Monoclinic YAgO2 from first principles

YAgO2 was modelled from YAgS2 (P2/m) by replacing S by O.

Structure relaxed by r2SCAN in our DFT code. Also run on that structure: the hybrid HSE06 (VASP). Relaxed separately: PBEsol (our DFT code).

Computing times, on virtual CPUs of a shared AMD EPYC server
Method | k-points | One run
r2SCAN (our DFT code) | 5×7×4 | 33 s on 1 CPU
PBEsol (our DFT code) | 5×7×4 | 23 s on 1 CPU
r2SCAN (our DFT code, second run) | 5×7×4 | 24 s on 1 CPU
rMS-RPBEl (VASP) | 5×7×4 | not given
DD-RSH-CAM+SOC (our DFT code) | 3×4×3 | 3.4 min on 2 CPUs
HSE06 (VASP) | 3×5×3 | not given
One run is the wall time to compute the 8-atom cell from scratch, at fixed geometry with those k-points, plus any analysis of its bands, orbitals and charges, which differs between methods. One run of DD-RSH-CAM+SOC (our DFT code) leaves out the run for its permittivity. Semilocal runs correct the energies, forces and stresses of HSE06 (VASP) for a coarse k-mesh, and a single run's time leaves them out.

A machine-learned potential finds that this structure, once disturbed, distorts and gains at least 90 meV per atom. The HSE06 k-mesh is coarse, which can put its gap about 0.05 eV off.

The crystal is monoclinic (P2/m). Its primitive cell in JSON:
{"lattice_angstrom": [[5.9622, 0.0, 0.1638], [0.0, 3.4146, 0.0], [0.0557, 0.0, 6.0882]], "species": ["O", "O", "O", "O", "Y", "Y", "Ag", "Ag"], "fractional": [[0.1752, 0.0, 0.324], [0.8248, 0.0, 0.676], [0.189, 0.5, 0.8243], [0.811, 0.5, 0.1757], [0.0, 0.0, 0.0], [0.0, 0.5, 0.5], [0.4695, 0.0, 0.7451], [0.5305, 0.0, 0.2549]]}

Y has 6 O at 2.25 to 2.31 Å; Ag has 3 O at 2.15 to 2.43 Å.

At 0 K, r2SCAN finds it unstable, with imaginary vibration at the zone centre (down to 97i cm⁻¹).

Property | r2SCAN | HSE06 | PBEsol
Band gap (eV) | 1.71 | 2.71 | 1.28
Formation energy (eV/atom) | −2.388 | n/a | −2.197
Volume per atom (Å³) | 15.49 | n/a | 15.13
Harmonic-mean electron mass (m_e) | 0.412 | 0.417 | 0.375
Harmonic-mean hole mass (m_e) | 1.59 | 1.39 | 1.54
Mean electronic permittivity | 4.67 | n/a | 5.31

In r2SCAN the gap is indirect; the valence edge is mainly O p and Ag d. The hybrid DD-RSH-CAM+SOC in our DFT code disagrees on the band gap, giving 3.72 eV.